PdAg4Cd2Au (R-3m)

This crystal was modelled from PdAg4Cd2Zn (R-3m; itself made from AuAg2Cd by substitution) by replacing Zn by Au.

How was it computed?
Structure relaxed by PBE in the program VASP. Relaxed separately: the machine-learned potential MACE-MPA-0.

Computing times, on virtual CPUs of a shared server
Method | k-points | One run
PBE (VASP) | 10×10×10 | 1.9 min on 4 CPUs
MACE-MPA-0 | n/a | under 1 s on 1 CPU
One run is the wall time to compute the 8-atom cell from scratch, at fixed geometry with those k-points, plus any analysis of its bands, orbitals and charges, which differs between methods.

A machine-learned potential finds that this structure, once disturbed, distorts and gains at least 47 meV per atom. The density of states is a broadened average over interpolated bands, and can be 20% or more from the value at the Fermi level itself.

Where are the atoms?
The crystal is trigonal (R-3m). Its primitive cell in POSCAR format:
PdAg4Cd2Au
1.0
2.3401 4.0531 0
-2.3401 4.0531 0
0 -2.7021 7.6757
Au Pd Ag Cd
1 1 4 2
Direct
0.5 0.5 0.5
0 0 0
0.3751 0.3751 0.1254
0.1246 0.1246 0.3739
0.8754 0.8754 0.6261
0.6249 0.6249 0.8746
0.7476 0.7476 0.2427
0.2524 0.2524 0.7573

What is known of its stability?
At 0 K, MACE-MPA-0 finds almost no stiffness against one strain.

What does the calculation predict?
Property | Method and value
Formation energy (eV/atom) | PBE gives −0.089, MACE-MPA-0 gives −0.099
Volume per atom (Å³) | PBE gives 18.20, MACE-MPA-0 gives 18.35
Density of states at E_F (states/eV per atom) | PBE gives 0.32

It has no band gap in PBE. Local-orbital BLYP in the program SIESTA disagrees on the volume per atom, giving 19.68 Å³.